Relaxed structures: InGaAl2N4

One point defect at a time was put into InGaAl2N4: N vacancy (next to 3 Al, 2 Ga and 1 In); Ga-on-In antisite. The perfect cell has 32 atoms. Its lattice was held, and the atoms relaxed.

InGaAl2N4 (C2/m), relaxed in r2SCAN+rVV10+SOC:
{"group": "C2/m", "cell": {"a": 9.993, "b": 2.993, "c": 5.222, "beta": 99.93}, "sites": [["Al", "4i", 0.2472, 0.5, 0.2436], ["Ga", "2a", 0, 0, 0], ["In", "2d", 0, 0.5, 0.5], ["N", "4i", 0.1322, 0.5, 0.8882], ["N", "4i", 0.1391, 0, 0.3654]]}

A neutral N vacancy (next to 3 Al, 2 Ga and 1 In) in InGaAl2N4 (C2/m), 32-atom cell, relaxed in r2SCAN:
31
Lattice="5.0049 -4.4963 0.0046 4.0997 1.4988 5.1582 -0.9052 -5.9951 5.1536" pbc="T T T"
N 3.512 -3.108 0.626
Al 2.179 -1.634 1.321
N 6.158 -4.485 1.935
N 1.047 -3.027 1.968
In 4.555 -5.979 2.593
In 4.572 -2.989 2.554
N 3.071 -1.508 3.269
N 3.044 -4.523 3.361
Al 1.757 -6.039 3.764
Al 6.891 -4.503 3.882
Al 1.834 -3.009 3.928
N 5.569 -5.961 4.582
N 0.555 -4.515 4.637
N 5.481 -2.986 4.607
Ga 4.056 -7.54 5.094
Ga 4.114 -4.443 5.1
Ga 4.084 -1.467 5.084
N 7.732 -4.504 5.734
N 2.62 -2.923 5.773
Al 6.351 -5.983 6.401
Al 6.344 -3.01 6.39
Al 1.281 -4.357 6.475
N 5.235 -4.482 7.107
N 5.225 -7.452 7.233
In 3.481 -6.006 7.251
In 3.645 -3.014 7.72
N 7.171 -5.979 8.495
N 2.189 -4.508 8.457
Al 5.909 -7.454 9.084
N 4.709 -5.942 9.812
Ga 3.237 -4.56 10.249

A neutral N vacancy (next to 3 Al, 2 Ga and 1 In) in InGaAl2N4 (C2/m), 32-atom cell, relaxed in PBEsol:
31
Lattice="5.0059 -4.5008 0.0029 4.0987 1.5003 5.1549 -0.9072 -6.0011 5.152" pbc="T T T"
N 3.514 -3.087 0.624
Al 2.18 -1.628 1.32
N 6.157 -4.492 1.928
N 1.048 -3.033 1.968
In 4.556 -5.985 2.589
In 4.569 -2.995 2.553
N 3.066 -1.508 3.268
N 3.043 -4.53 3.351
Al 1.751 -6.042 3.769
Al 6.882 -4.501 3.883
Al 1.833 -3.014 3.922
N 5.571 -5.971 4.581
N 0.564 -4.532 4.63
N 5.496 -2.992 4.597
Ga 4.07 -7.535 5.091
Ga 4.127 -4.445 5.101
Ga 4.092 -1.464 5.081
N 7.727 -4.507 5.732
N 2.622 -2.956 5.77
Al 6.357 -5.991 6.409
Al 6.35 -3.012 6.396
Al 1.279 -4.37 6.475
N 5.219 -4.488 7.093
N 5.211 -7.46 7.216
In 3.482 -6.012 7.275
In 3.641 -3.012 7.719
N 2.176 -4.506 8.447
N 7.16 -5.983 8.47
Al 5.903 -7.463 9.076
N 4.697 -5.954 9.798
Ga 3.234 -4.559 10.247

A neutral N vacancy (next to 3 Al, 2 Ga and 1 In) in InGaAl2N4 (C2/m), 32-atom cell, relaxed in r2SCAN+rVV10+SOC:
31
Lattice="4.9965 -4.4889 0.0041 4.0923 1.4963 5.1468 -0.9042 -5.9851 5.1427" pbc="T T T"
N 3.512 -3.103 0.621
Al 2.182 -1.627 1.315
N 6.146 -4.479 1.924
N 1.044 -3.021 1.955
In 4.548 -5.969 2.588
In 4.564 -2.984 2.551
N 3.036 -4.514 3.346
N 3.064 -1.504 3.262
Al 1.753 -6.028 3.759
Al 6.874 -4.492 3.877
Al 1.829 -3.002 3.918
N 5.555 -5.954 4.573
N 0.555 -4.508 4.624
N 5.476 -2.986 4.593
Ga 4.047 -7.524 5.089
Ga 4.103 -4.436 5.094
Ga 4.08 -1.464 5.078
N 7.715 -4.497 5.723
N 2.62 -2.918 5.758
Al 6.342 -5.972 6.391
Al 6.337 -3.006 6.38
Al 1.284 -4.354 6.459
N 5.221 -4.475 7.09
N 5.215 -7.442 7.209
In 3.476 -5.995 7.247
In 3.639 -3.007 7.706
N 2.183 -4.5 8.437
N 7.157 -5.97 8.473
Al 5.897 -7.444 9.061
N 4.696 -5.936 9.784
Ga 3.229 -4.549 10.232

A neutral Ga-on-In antisite in InGaAl2N4 (C2/m), 32-atom cell, relaxed in r2SCAN:
{"group": "P-1", "cell": {"a": 6.728, "b": 6.757, "c": 7.957, "alpha": 75.03, "beta": 65.21, "gamma": 72.32}, "sites": [["Al", "2i", 0.0618, 0.9386, 0.3157], ["Al", "2i", 0.1879, 0.8059, 0.9353], ["Al", "2i", 0.31, 0.6904, 0.5621], ["Al", "2i", 0.4331, 0.5564, 0.1897], ["Ga", "1g", 0, 0.5, 0.5], ["Ga", "2i", 0.1237, 0.376, 0.1292], ["Ga", "2i", 0.3716, 0.1286, 0.3772], ["In", "1d", 0.5, 0, 0], ["In", "2i", 0.2493, 0.2501, 0.7495], ["N", "2i", 0.029, 0.2167, 0.4099], ["N", "2i", 0.1108, 0.6544, 0.2148], ["N", "2i", 0.1324, 0.0869, 0.0484], ["N", "2i", 0.2223, 0.5434, 0.8445], ["N", "2i", 0.2785, 0.955, 0.6536], ["N", "2i", 0.3524, 0.417, 0.457], ["N", "2i", 0.3831, 0.8383, 0.2969], ["N", "2i", 0.474, 0.2928, 0.0946]]}

A neutral Ga-on-In antisite in InGaAl2N4 (C2/m), 32-atom cell, relaxed in PBEsol:
{"group": "P-1", "cell": {"a": 6.732, "b": 6.755, "c": 7.961, "alpha": 75.09, "beta": 65.2, "gamma": 72.36}, "sites": [["Al", "2i", 0.0612, 0.9385, 0.316], ["Al", "2i", 0.1881, 0.8067, 0.9359], ["Al", "2i", 0.3101, 0.6895, 0.5625], ["Al", "2i", 0.4338, 0.5574, 0.1893], ["Ga", "1g", 0, 0.5, 0.5], ["Ga", "2i", 0.1238, 0.376, 0.129], ["Ga", "2i", 0.3719, 0.1286, 0.377], ["In", "1d", 0.5, 0, 0], ["In", "2i", 0.2493, 0.25, 0.7494], ["N", "2i", 0.0292, 0.2166, 0.4097], ["N", "2i", 0.1106, 0.6548, 0.215], ["N", "2i", 0.1324, 0.0863, 0.0483], ["N", "2i", 0.2223, 0.5433, 0.8448], ["N", "2i", 0.2785, 0.9548, 0.6537], ["N", "2i", 0.3527, 0.4172, 0.457], ["N", "2i", 0.3831, 0.838, 0.2969], ["N", "2i", 0.474, 0.293, 0.0944]]}

A neutral Ga-on-In antisite in InGaAl2N4 (C2/m), 32-atom cell, relaxed in r2SCAN+rVV10+SOC:
{"group": "P-1", "cell": {"a": 6.717, "b": 6.744, "c": 7.943, "alpha": 75.06, "beta": 65.21, "gamma": 72.33}, "sites": [["Al", "2i", 0.0616, 0.9385, 0.3158], ["Al", "2i", 0.188, 0.8062, 0.9356], ["Al", "2i", 0.31, 0.6901, 0.5623], ["Al", "2i", 0.4333, 0.5568, 0.1896], ["Ga", "1g", 0, 0.5, 0.5], ["Ga", "2i", 0.1238, 0.376, 0.1291], ["Ga", "2i", 0.3718, 0.1286, 0.3771], ["In", "1d", 0.5, 0, 0], ["In", "2i", 0.2493, 0.2501, 0.7495], ["N", "2i", 0.0291, 0.2167, 0.4097], ["N", "2i", 0.1106, 0.6546, 0.215], ["N", "2i", 0.1325, 0.0867, 0.0483], ["N", "2i", 0.2222, 0.5433, 0.8447], ["N", "2i", 0.2786, 0.9549, 0.6536], ["N", "2i", 0.3524, 0.4171, 0.457], ["N", "2i", 0.3832, 0.8383, 0.2969], ["N", "2i", 0.4739, 0.2929, 0.0946]]}
